Computed properties of InAl2P2Bi (Imm2)

This crystal was built from InAl2P2Sb (Imm2; itself made from AlP by substitution) by replacing Sb by Bi.

HSE06: hybrid DFT (our DFT code), gave the structure
r2SCAN: meta-GGA DFT (our DFT code), relaxed for itself
PET-OMAD-S: machine-learned potential, relaxed for itself

Computing times, on virtual CPUs of a shared AMD EPYC server
Method | k-points | One run
HSE06 (our DFT code) | 9×9×9 | 72 s on 8 CPUs
HSE06 (VASP) | 4×4×4 | not given
r2SCAN (our DFT code) | 9×9×9 | 1.8 min on 1 CPU
mTASK (VASP) | 9×9×9 | not given
PET-OMAD-S | n/a | under 1 s on 1 CPU
One run is the wall time to compute the 6-atom cell from scratch, at fixed geometry with those k-points, plus any analysis of its bands, orbitals and charges, which differs between methods. Semilocal runs correct the energies, forces and stresses of HSE06 (VASP) for a coarse k-mesh, and a single run's time leaves them out.

Spin-orbit coupling is left out of the properties listed below, though the crystal holds Bi. The formation energy's elemental references include orthorhombic P.

Method | Band gap (eV) | Formation energy (eV/atom) | Volume per atom (Å³) | Bulk modulus (GPa)
HSE06 | 0.42 | −0.326 | 25.46 | n/a
r2SCAN | 0.18 | −0.336 | 25.56 | n/a
PET-OMAD-S | n/a | −0.210 | 25.26 | 61

In HSE06 the gap is indirect; the conduction edge is mainly P s and In s. mTASK in the program VASP disagrees on the band gap, giving 0.82 eV. r2SCAN+SOC in our DFT code has no result, as its electronic state failed the program's own checks.

At 0 K, PET-OMAD-S finds no imaginary vibration in a supercell of 24 atoms.

The crystal is orthorhombic (Imm2). Its primitive cell in JSON:
{"lattice_angstrom": [[0.0, -4.1267, 0.0], [-4.1784, 0.0, 0.0], [2.0892, -2.0633, -8.8579]], "species": ["Al", "Al", "P", "P", "In", "Bi"], "fractional": [[0.0037, 0.9963, 0.9925], [0.6476, 0.3524, 0.7047], [0.4331, 0.0669, 0.1338], [0.0747, 0.4253, 0.8505], [0.3492, 0.6508, 0.3016], [0.7416, 0.7584, 0.5169]]}